Computed properties of Sc2FeRu3C2P2 (Cm)

This crystal was derived from ScFe2CP (Cmcm) by replacing 75% of the Fe by Ru in an ordered pattern.

How was it computed?
We optimised the atoms and lattice with plane-wave r2SCAN in VASP, keeping the symmetry. We then ran vdW-DF2 (VASP) on the result. For comparison we relaxed it with the machine-learned potential PET-OMat-S.

Computing times, on virtual CPUs of a shared Intel Xeon server
Method | k-points | One run
r2SCAN (VASP) | 9×9×5 | not given
r2SCAN (GPAW) | 9×9×5 | 11 min on 8 CPUs
vdW-DF2 (VASP) | 9×9×5 | not given
PET-OMat-S | n/a | under 1 s on 1 CPU
PBEsol+DMFT (w2dynamics) | 10×10×6 | not given
One run is the wall time to compute the 10-atom cell from scratch, at fixed geometry with those k-points, plus any analysis of its bands, orbitals and charges, which differs between methods. DMFT's k-points and times are for primitive cells, which can have fewer atoms, and one run covers its bands and all the iterations of its loop.

The properties listed below are for a state with no moment on Fe. The formation energy's elemental references include diamond-cubic C and orthorhombic P. vdW-DF2 is the second nonlocal van der Waals functional, made for molecules. The density of states is a broadened average over interpolated bands, and can be 20% or more from the value at the Fermi level itself.

What does the calculation predict?
Method | Formation energy (eV/atom) | Volume per atom (Å³) | Density of states within 0.4 eV of E_F (states/eV per atom)
r2SCAN | −0.672 | 13.24 | 0.42
PET-OMat-S | −0.627 | 13.40 | n/a
vdW-DF2 | n/a | n/a | 0.47

It has no band gap in r2SCAN, and the states at the Fermi level are mainly Ru d and Fe d. Dynamical mean-field theory (PBEsol+DMFT in w2dynamics; U = 6.6 eV and J = 0.82 eV on Fe d; U = 4.7 eV and J = 0.62 eV on Ru d; a static U of 2 eV on P p) describes the paramagnet at 600 K. Such results depend on U and J, and some true Mott insulators stay metals. The paramagnet is a Fermi liquid. It has a mass enhancement of 1.2 and no large unscreened d moment.

What is known of its stability?
At 0 K, PET-OMat-S finds it unstable against strain. Its r2SCAN energy of mixing from ScFe2CP and ScRu2CP in the Cmcm structure is +13 meV/atom.

Where are the atoms?
{"space_group": "Cm (No. 8)", "abc_angstrom": [10.968, 3.568, 6.767], "angles": [90, 90.63, 90], "sites": [["C", "2a", 0.997, 0, 0.9998], ["C", "2a", 0.0075, 0, 0.5009], ["P", "2a", 0.7296, 0, 0.741], ["P", "2a", 0.2612, 0, 0.2571], ["Sc", "2a", 0.4658, 0, 0.7463], ["Sc", "2a", 0.5423, 0, 0.258], ["Ru", "2a", 0.1603, 0, 0.9427], ["Ru", "2a", 0.8336, 0, 0.0517], ["Ru", "2a", 0.8386, 0, 0.4528], ["Fe", "2a", 0.1641, 0, 0.5497]]}